Trigonal TiVSTe3 from first principles

TiVSTe3 was derived from ZrTaSTe3 (P3m1; itself made from ZrTaTe4 by substitution) by replacing Zr by Ti, then replacing Ta by V.

The geometry is from rVV10 (our DFT code, 420 eV cutoff) under symmetry constraints. Single-point runs followed with the hybrid HSE06 (our DFT code). Values from r2SCAN+rVV10 (VASP) follow a separate relaxation.

Computing times, on virtual CPUs of a shared AMD EPYC server
Method | k-points | One run
rVV10 (our DFT code) | 12×12×3 | 2.1 min on 1 CPU
r2SCAN+rVV10 (VASP) | 12×12×3 | not given
HSE06 (our DFT code) | 10×10×3 | 5.1 min on 8 CPUs
PBEsol+DMFT (w2dynamics) | 10×10×2 | not given
One run is the wall time to compute the 6-atom cell from scratch, at fixed geometry with those k-points, plus any analysis of its bands, orbitals and charges, which differs between methods. DMFT's k-points and times are for primitive cells, which can have fewer atoms, and one run covers its bands and all the iterations of its loop.

The formation energy's elemental references include the S8 molecule. HSE06 tends to make a metal's bands too wide and its moments too large, so a GGA is often nearer to measurement. The density of states is a broadened average over interpolated bands, and can be 20% or more from the value at the Fermi level itself. Bulk TiVSTe3 was computed with parallel spins. At its relaxed geometry under rVV10, the lower of two antiparallel starts ends within 15 meV per magnetic atom, so the true order is left open. The geometry comes from the rVV10 functional, which tends to make lattice constants too large, by up to about 3%.

The crystal is trigonal, P3m1 (No. 156), with a = 3.670 Å, c = 13.021 Å. Its sites are S 1b (1/3, 2/3, 0.8853); Ti 1a (0, 0, 0.5106); Te 1b (1/3, 2/3, 0.3727), 1c (2/3, 1/3, 0.6493), 1c (2/3, 1/3, 0.1121); V 1a (0, 0, 0.9699).

Method | Formation energy (eV/atom) | Spin moment per atom (μB) | Volume per atom (Å³) | Density of states at E_F (states/eV per atom)
rVV10 | −0.610 | 0.21 | 25.32 | 0.66
HSE06 | n/a | 0.28 | n/a | 0.27
r2SCAN+rVV10 | −0.786 | 0.24 | 24.96 | 0.57

It has no band gap in rVV10, and the states at the Fermi level are mainly V d and Ti d. It has none in HSE06 either. OFR2 in the program VASP has no result, as it failed a test of convergence. Dynamical mean-field theory (PBEsol+DMFT in w2dynamics; U = 3.7 eV and J = 0.57 eV on Ti d; U = 4.9 eV and J = 0.64 eV on V d; a static U of 3 eV on S p and 2 eV on Te p) describes the paramagnet at 600 K. Such results depend on U and J, and some true Mott insulators stay metals. The paramagnet is a metal whose quasiparticles are damped, so its mass enhancement is rough. It has a mass enhancement of 2.6 and unscreened d moments of up to 1.6 μB.